Relaxed structures: BaCo2Ge

Hydrostatic pressure was applied to BaCo2Ge. The atoms and the lattice relaxed at each pressure.

BaCo2Ge (P63/mmc), spin-polarized, relaxed in PBEsol (VASP):
{"group": "P6_3/mmc", "cell": {"a": 4.123, "c": 11.1}, "sites": [["Ba", "2c", "1/3", "2/3", 0.25], ["Co", "4f", "1/3", "2/3", 0.516], ["Ge", "2a", 0, 0, 0]]}

BaCo2Ge (P63/mmc), spin-polarized, relaxed in LDA (our DFT code) (doubtful):
{"group": "P6_3/mmc", "cell": {"a": 4.059, "c": 10.829}, "sites": [["Ba", "2c", "1/3", "2/3", 0.25], ["Co", "4f", "1/3", "2/3", 0.5189], ["Ge", "2a", 0, 0, 0]]}

BaCo2Ge (P63/mmc), at 1.5 GPa, spin-polarized, relaxed in PBEsol (VASP):
{"group": "P6_3/mmc", "cell": {"a": 4.091, "c": 10.872}, "sites": [["Ba", "2c", "1/3", "2/3", 0.25], ["Co", "4f", "1/3", "2/3", 0.5192], ["Ge", "2a", 0, 0, 0]]}

BaCo2Ge (P63/mmc), at 1.5 GPa, spin-polarized, relaxed in LDA (our DFT code) (doubtful):
{"group": "P6_3/mmc", "cell": {"a": 4.041, "c": 10.718}, "sites": [["Ba", "2c", "1/3", "2/3", 0.25], ["Co", "4f", "1/3", "2/3", 0.5199], ["Ge", "2a", 0, 0, 0]]}

BaCo2Ge (P63/mmc), at 1.5 GPa, spin-polarized, relaxed in r2SCAN (our DFT code) (doubtful):
{"group": "P6_3/mmc", "cell": {"a": 4.159, "c": 11.337}, "sites": [["Ba", "2c", "1/3", "2/3", 0.25], ["Co", "4f", "1/3", "2/3", 0.5143], ["Ge", "2a", 0, 0, 0]]}

BaCo2Ge (P63/mmc), at 3 GPa, spin-polarized, relaxed in PBEsol (VASP):
{"group": "P6_3/mmc", "cell": {"a": 4.074, "c": 10.751}, "sites": [["Ba", "2c", "1/3", "2/3", 0.25], ["Co", "4f", "1/3", "2/3", 0.5201], ["Ge", "2a", 0, 0, 0]]}

BaCo2Ge (P63/mmc), at 3 GPa, spin-polarized, relaxed in LDA (our DFT code) (doubtful):
{"group": "P6_3/mmc", "cell": {"a": 4.025, "c": 10.617}, "sites": [["Ba", "2c", "1/3", "2/3", 0.25], ["Co", "4f", "1/3", "2/3", 0.5208], ["Ge", "2a", 0, 0, 0]]}

BaCo2Ge (P63/mmc), at 3 GPa, spin-polarized, relaxed in r2SCAN (our DFT code) (doubtful):
{"group": "P6_3/mmc", "cell": {"a": 4.14, "c": 11.225}, "sites": [["Ba", "2c", "1/3", "2/3", 0.25], ["Co", "4f", "1/3", "2/3", 0.5147], ["Ge", "2a", 0, 0, 0]]}

BaCo2Ge (P63/mmc), at 6 GPa, spin-polarized, relaxed in PBEsol (VASP):
{"group": "P6_3/mmc", "cell": {"a": 4.042, "c": 10.553}, "sites": [["Ba", "2c", "1/3", "2/3", 0.25], ["Co", "4f", "1/3", "2/3", 0.5219], ["Ge", "2a", 0, 0, 0]]}

BaCo2Ge (P63/mmc), at 6 GPa, spin-polarized, relaxed in LDA (our DFT code) (doubtful):
{"group": "P6_3/mmc", "cell": {"a": 3.997, "c": 10.435}, "sites": [["Ba", "2c", "1/3", "2/3", 0.25], ["Co", "4f", "1/3", "2/3", 0.5224], ["Ge", "2a", 0, 0, 0]]}

BaCo2Ge (P63/mmc), at 6 GPa, spin-polarized, relaxed in r2SCAN (our DFT code) (doubtful):
{"group": "P6_3/mmc", "cell": {"a": 4.106, "c": 11.027}, "sites": [["Ba", "2c", "1/3", "2/3", 0.25], ["Co", "4f", "1/3", "2/3", 0.5155], ["Ge", "2a", 0, 0, 0]]}
